Relaxed structures: BaMnP

In BaMnP, every P atom was replaced by As or Sb. Each began in the structure of BaMnP, and the atoms and the lattice relaxed within its symmetry.

BaMnP (P4/nmm), spin-polarized, relaxed in LDA (GPAW):
{"group": "P4/nmm", "origin": 2, "cell": {"a": 3.763, "c": 9.96}, "sites": [["Ba", "2c", 0.25, 0.25, 0.7071], ["Mn", "2a", 0.25, 0.75, 0], ["P", "2c", 0.25, 0.25, 0.1218]]}

BaMnSb (P4/nmm), spin-polarized, not the ground state, relaxed in LDA (GPAW):
{"group": "P4/nmm", "origin": 2, "cell": {"a": 4.625, "c": 7.542}, "sites": [["Ba", "2c", 0.25, 0.25, 0.6748], ["Mn", "2a", 0.25, 0.75, 0], ["Sb", "2c", 0.25, 0.25, 0.1832]]}

BaMnAs (P4/nmm), held on the lattice of BaMnP, spin-polarized, relaxed in PBEsol (VASP):
{"group": "P4/nmm", "origin": 2, "cell": {"a": 3.772, "c": 10.167}, "sites": [["As", "2c", 0.25, 0.25, 0.1429], ["Ba", "2c", 0.25, 0.25, 0.6948], ["Mn", "2a", 0.25, 0.75, 0]]}
